Relaxed structures: Sc8As3SeS4

In Sc8As3SeS4, one As atom in 6 was replaced by P or Sn. All runs used one cell of 32 atoms, in which the atoms and the lattice relaxed.

Sc8As3SeS4 (R-3m), relaxed in r2SCAN:
{"group": "R-3m", "cell": {"a": 7.563, "c": 18.489}, "sites": [["As", "9d", 0, 0.5, 0.5], ["S", "3a", 0, 0, 0], ["S", "9e", 0, 0.5, 0], ["Sc", "6c", 0, 0, 0.2505], ["Sc", "18h", 0.0087, 0.5044, 0.7471], ["Se", "3b", 0, 0, 0.5]]}

Sc8As3SeS4 (R-3m), relaxed in PBEsol:
{"group": "R-3m", "cell": {"a": 7.465, "c": 18.29}, "sites": [["As", "9d", 0, 0.5, 0.5], ["S", "3a", 0, 0, 0], ["S", "9e", 0, 0.5, 0], ["Sc", "6c", 0, 0, 0.2517], ["Sc", "18h", 0.007, 0.5035, 0.7462], ["Se", "3b", 0, 0, 0.5]]}

Sc8As3SeS4 (R-3m), relaxed in HSE06:
{"group": "R-3m", "cell": {"a": 7.538, "c": 18.421}, "sites": [["As", "9d", 0, 0.5, 0.5], ["S", "3a", 0, 0, 0], ["S", "9e", 0, 0.5, 0], ["Sc", "6c", 0, 0, 0.2506], ["Sc", "18h", 0.0095, 0.5047, 0.7467], ["Se", "3b", 0, 0, 0.5]]}

P substituting for As in Sc8As3SeS4 (R-3m), 1 in 6, relaxed in r2SCAN:
{"group": "C2/m", "cell": {"a": 13.072, "b": 7.559, "c": 13.051, "beta": 109.56}, "sites": [["As", "2a", 0, 0, 0], ["As", "4e", 0.25, 0.25, 0], ["As", "4f", 0.25, 0.25, 0.5], ["P", "2d", 0, 0.5, 0.5], ["S", "4i", 0.2491, 0, 0.7479], ["S", "4i", 0.2498, 0.5, 0.7497], ["S", "8j", 0.0002, 0.25, 0.2504], ["Sc", "4i", 0.1221, 0.5, 0.377], ["Sc", "4i", 0.1248, 0, 0.8737], ["Sc", "4i", 0.1277, 0.5, 0.8705], ["Sc", "4i", 0.1281, 0, 0.3711], ["Sc", "8j", 0.1252, 0.2624, 0.6258], ["Sc", "8j", 0.1287, 0.2438, 0.1295], ["Se", "2b", 0, 0.5, 0], ["Se", "2c", 0, 0, 0.5]]}

P substituting for As in Sc8As3SeS4 (R-3m), 1 in 6, relaxed in PBEsol:
{"group": "C2/m", "cell": {"a": 12.906, "b": 7.461, "c": 12.902, "beta": 109.54}, "sites": [["As", "2d", 0, 0.5, 0.5], ["As", "4e", 0.25, 0.25, 0], ["As", "4f", 0.25, 0.25, 0.5], ["P", "2a", 0, 0, 0], ["S", "4i", 0.2489, 0.5, 0.2474], ["S", "4i", 0.2498, 0, 0.2496], ["S", "8j", 0.0002, 0.25, 0.7504], ["Sc", "4i", 0.1215, 0, 0.8754], ["Sc", "4i", 0.1242, 0.5, 0.3719], ["Sc", "4i", 0.1264, 0, 0.369], ["Sc", "4i", 0.1268, 0.5, 0.8696], ["Sc", "8j", 0.1254, 0.2389, 0.1272], ["Sc", "8j", 0.1288, 0.255, 0.631], ["Se", "2b", 0, 0.5, 0], ["Se", "2c", 0, 0, 0.5]]}

P substituting for As in Sc8As3SeS4 (R-3m), 1 in 6, relaxed in HSE06:
{"group": "C2/m", "cell": {"a": 13.028, "b": 7.536, "c": 13.0, "beta": 109.59}, "sites": [["As", "2a", 0, 0, 0], ["As", "4e", 0.25, 0.25, 0], ["As", "4f", 0.25, 0.25, 0.5], ["P", "2d", 0, 0.5, 0.5], ["S", "4i", 0.249, 0, 0.7477], ["S", "4i", 0.2498, 0.5, 0.7497], ["S", "8j", 0.0003, 0.2499, 0.2504], ["Sc", "4i", 0.1219, 0.5, 0.3771], ["Sc", "4i", 0.1247, 0, 0.8735], ["Sc", "4i", 0.1278, 0.5, 0.8697], ["Sc", "4i", 0.1283, 0, 0.3706], ["Sc", "8j", 0.1253, 0.2634, 0.6262], ["Sc", "8j", 0.1291, 0.2432, 0.1301], ["Se", "2b", 0, 0.5, 0], ["Se", "2c", 0, 0, 0.5]]}

Sn substituting for As in Sc8As3SeS4 (R-3m), 1 in 6, relaxed in r2SCAN:
{"group": "C2/m", "cell": {"a": 13.163, "b": 7.597, "c": 13.156, "beta": 109.45}, "sites": [["As", "2a", 0, 0, 0], ["As", "4e", 0.25, 0.25, 0], ["As", "4f", 0.25, 0.25, 0.5], ["S", "4i", 0.2481, 0.5, 0.245], ["S", "4i", 0.249, 0, 0.2488], ["S", "8j", 0.0002, 0.2488, 0.7516], ["Sc", "4i", 0.1245, 0, 0.8757], ["Sc", "4i", 0.1279, 0, 0.3712], ["Sc", "4i", 0.1282, 0.5, 0.3689], ["Sc", "4i", 0.1284, 0.5, 0.872], ["Sc", "8j", 0.1277, 0.2429, 0.1276], ["Sc", "8j", 0.1326, 0.2472, 0.634], ["Se", "2b", 0, 0.5, 0], ["Se", "2c", 0, 0, 0.5], ["Sn", "2d", 0, 0.5, 0.5]]}

Sn substituting for As in Sc8As3SeS4 (R-3m), 1 in 6, relaxed in PBEsol:
{"group": "C2/m", "cell": {"a": 12.985, "b": 7.496, "c": 13.008, "beta": 109.42}, "sites": [["As", "2a", 0, 0, 0], ["As", "4e", 0.25, 0.25, 0], ["As", "4f", 0.25, 0.25, 0.5], ["S", "4i", 0.2478, 0.5, 0.2443], ["S", "4i", 0.2494, 0, 0.2491], ["S", "8j", 0.0002, 0.2491, 0.7513], ["Sc", "4i", 0.1238, 0, 0.8738], ["Sc", "4i", 0.1267, 0, 0.3696], ["Sc", "4i", 0.1271, 0.5, 0.8706], ["Sc", "4i", 0.1281, 0.5, 0.3667], ["Sc", "8j", 0.1278, 0.2439, 0.1292], ["Sc", "8j", 0.1329, 0.2451, 0.6357], ["Se", "2b", 0, 0.5, 0], ["Se", "2c", 0, 0, 0.5], ["Sn", "2d", 0, 0.5, 0.5]]}

Sn substituting for As in Sc8As3SeS4 (R-3m), 1 in 6, relaxed in HSE06:
{"group": "C2/m", "cell": {"a": 13.123, "b": 7.571, "c": 13.107, "beta": 109.46}, "sites": [["As", "2a", 0, 0, 0], ["As", "4e", 0.25, 0.25, 0], ["As", "4f", 0.25, 0.25, 0.5], ["S", "4i", 0.2481, 0.5, 0.245], ["S", "4i", 0.249, 0, 0.2489], ["S", "8j", 0.0002, 0.2488, 0.7517], ["Sc", "4i", 0.1245, 0, 0.8755], ["Sc", "4i", 0.128, 0, 0.3706], ["Sc", "4i", 0.1282, 0.5, 0.369], ["Sc", "4i", 0.1287, 0.5, 0.8715], ["Sc", "8j", 0.1282, 0.2426, 0.1283], ["Sc", "8j", 0.1329, 0.2475, 0.6344], ["Se", "2b", 0, 0.5, 0], ["Se", "2c", 0, 0, 0.5], ["Sn", "2d", 0, 0.5, 0.5]]}
